Fe6CoNi3 (P4mm)

The starting structure is that of Fe3Ni2 (P4/mmm), with 1/4 of the Ni replaced by Co in one ordered arrangement.

Structure relaxed by PBEsol in the program VASP. Also run on that structure: r2SCAN (VASP). Relaxed separately: the machine-learned potential SevenNet-l3i5.

Computing times, on virtual CPUs of a shared Intel Xeon server
Method | k-points | One run
PBEsol (VASP) | 13×13×2 | not given
r2SCAN (VASP) | 13×13×2 | not given
SevenNet-l3i5 | n/a | under 1 s on 1 CPU
PBEsol+DMFT (w2dynamics) | 16×16×2 | 43 min on 16 CPUs
One run is the wall time to compute the 10-atom cell from scratch, at fixed geometry with those k-points, plus any analysis of its bands, orbitals and charges, which differs between methods. DMFT's k-points and times are for primitive cells, which can have fewer atoms, and one run covers its bands and all the iterations of its loop.

The density of states is a broadened average over interpolated bands, and can be 20% or more from the value at the Fermi level itself. The spins were started parallel, and another order may lie lower.

The crystal is tetragonal, P4mm (No. 99), with a = 2.451 Å, c = 18.056 Å. Its sites are Fe 1a (0, 0, 0.8937), 1a (0, 0, 0.1062), 1a (0, 0, 0.3030), 1a (0, 0, 1/2), 1a (0, 0, 0.6971), 1b (1/2, 1/2, 0.0000); Co 1b (1/2, 1/2, 0.4016); Ni 1b (1/2, 1/2, 0.2045), 1b (1/2, 1/2, 0.5984), 1b (1/2, 1/2, 0.7954).

At 0 K, SevenNet-l3i5 finds no imaginary vibration at the zone centre.

Property | PBEsol | SevenNet-l3i5 | r2SCAN
Formation energy (eV/atom) | 0.011 | −0.058 | n/a
Spin moment per atom (μB) | 1.80 | n/a | 1.99
Volume per atom (Å³) | 10.84 | 11.41 | n/a
Bulk modulus (GPa) | n/a | 93 | n/a
Density of states at E_F (states/eV per atom) | 0.93 | n/a | 0.63

It has no band gap in PBEsol. The force field MEAM disagrees on the bulk modulus, giving 183 GPa. Dynamical mean-field theory (PBEsol+DMFT in w2dynamics; U = 7.3 eV and J = 0.88 eV on Co d; U = 6.6 eV and J = 0.82 eV on Fe d; U = 8.5 eV and J = 0.93 eV on Ni d) describes the paramagnet at 600 K. Such results depend on U and J. The paramagnet is a metal whose carriers scatter off the localised d electrons of Fe, so no mass enhancement is given. It has unscreened d moments of up to 2.0 μB.